Crystal record: Ni5In2As (Pbam)

The starting structure is that of Rh5Ga2As (Pbam), with Rh replaced by Ni, and Ga replaced by In.

VASP relaxed the atoms and the lattice in PBE, with PBE PAW potentials (Ni_pv, As, In_d), a 520 eV cutoff, Gaussian smearing of 0.1 eV and 5×3×7 k-points along the computed cell's own vectors. The spins are collinear and spin–orbit coupling is left out, so no moment has an orbital part. An atom's moment is the part within a sphere round it, so the atoms' moments needn't add up to the cell's.

Computing times, on virtual CPUs of a shared Intel Xeon server
Method | k-points | Work | Runs | Total CPU time
PBE (VASP) | 5×3×7 | 1 cell of 16 atoms, relaxed | 5 | 3.5 h
A total includes any relaxation, mostly from another method's geometry, and further runs for band edges, spin states, other properties or references, whose cells and meshes can differ.

The PBE formation energy is against the pure elements, each relaxed by the same method, and has no fitted corrections. In a test on known compounds, such values lay typically 0.05 eV per atom from measured enthalpies, and over 0.18 in one case of ten. It doesn't show whether the crystal is stable against other compounds.

Property | Method and value
Net spin moment of the 16-atom cell | PBE gives 0.00 μB
Formation energy | PBE gives −0.101 eV/atom
Volume | PBE gives 13.75 Å³ per atom

In PBE the state given has no atom with a moment of 0.1 μB or more, and no gap or one of under 0.1 eV. Its spins started with sizes of 1.5 μB on Ni. The crystal was first relaxed from a start with parallel spins, and two other patterns of signs were then tried at that geometry. Both ended with much the same moments as the first. An order that wasn't tried may lie lower. The relaxation kept the symmetry of the atoms and their starting spins. Any distortions of under 0.02 Å were then averaged out.

The crystal is orthorhombic (Pbam). Its 16-atom cell in JSON:
{"lattice_angstrom": [[5.26, 0.0, 0.0], [0.0, 10.2141, 0.0], [0.0, 0.0, 4.0953]], "species": ["Ni", "Ni", "Ni", "Ni", "Ni", "Ni", "Ni", "Ni", "Ni", "Ni", "As", "As", "In", "In", "In", "In"], "fractional": [[0.3405, 0.9068, 0.5], [0.6595, 0.0932, 0.5], [0.8405, 0.5932, 0.5], [0.1595, 0.4068, 0.5], [0.9168, 0.2701, 0.0], [0.0832, 0.7299, 0.0], [0.4168, 0.2299, 0.0], [0.5832, 0.7701, 0.0], [0.5, 0.5, 0.0], [0.0, 0.0, 0.0], [0.0, 0.5, 0.0], [0.5, 0.0, 0.0], [0.3623, 0.6509, 0.5], [0.6377, 0.3491, 0.5], [0.1377, 0.1509, 0.5], [0.8623, 0.8491, 0.5]]}

Spin moments in μB, in the same order of atoms:
PBE: 0.00 0.00 0.00 0.00 0.00 0.00 0.00 0.00 0.00 0.00 0.00 0.00 0.00 0.00 0.00 0.00